Relaxed structures: Te5Se

Films of Te5Se with (100) faces were cut to different thicknesses. Each has the bulk's composition, and bare surfaces. The in-plane lattice was held at the bulk's, and all atoms relaxed.

The (100) surface of Te5Se (P2), 5.8 Å film, relaxed in PBE (VASP):
6
Lattice="4.5343 0 0 0 7.7262 0 0 0 16.9418" pbc="T T F"
Te 0.481 1.291 6.8
Te 3.207 5.329 6.821
Se 3.381 0.048 8.471
Te 0.58 3.911 8.471
Te 3.207 2.493 10.121
Te 0.481 6.532 10.142

The (100) surface of Te5Se (P2), 11.6 Å film, relaxed in PBE (VASP):
12
Lattice="4.5343 0 0 0 7.7262 0 0 0 22.7561" pbc="T T F"
Te 2.52 4.682 6.186
Te 1.052 1.827 7.186
Te 0.003 4.3 8.109
Se 4.08 0.199 8.578
Te 2.574 3.184 10.227
Te 1.107 6.86 10.379
Te 1.107 1.059 12.377
Te 2.574 4.734 12.529
Se 4.08 7.719 14.179
Te 0.003 3.618 14.647
Te 1.052 6.092 15.57
Te 2.52 3.236 16.57

The (100) surface of Te5Se (P2), 17.4 Å film, relaxed in PBE (VASP):
18
Lattice="4.5343 0 0 0 7.7262 0 0 0 28.5704" pbc="T T F"
Te 2.294 4.652 6.182
Te 0.908 1.799 7.299
Te 4.417 4.339 8.101
Se 3.932 0.157 8.644
Te 2.372 3.286 10.138
Te 0.977 6.862 10.507
Te 3.136 5.053 12.267
Te 0.914 1.194 12.462
Se 3.857 0.144 14.285
Te 1.317 4.007 14.285
Te 0.914 6.82 16.108
Te 3.136 2.962 16.304
Te 0.977 1.153 18.064
Te 2.372 4.729 18.433
Se 3.932 0.132 19.926
Te 4.417 3.675 20.47
Te 0.908 6.215 21.271
Te 2.294 3.363 22.388
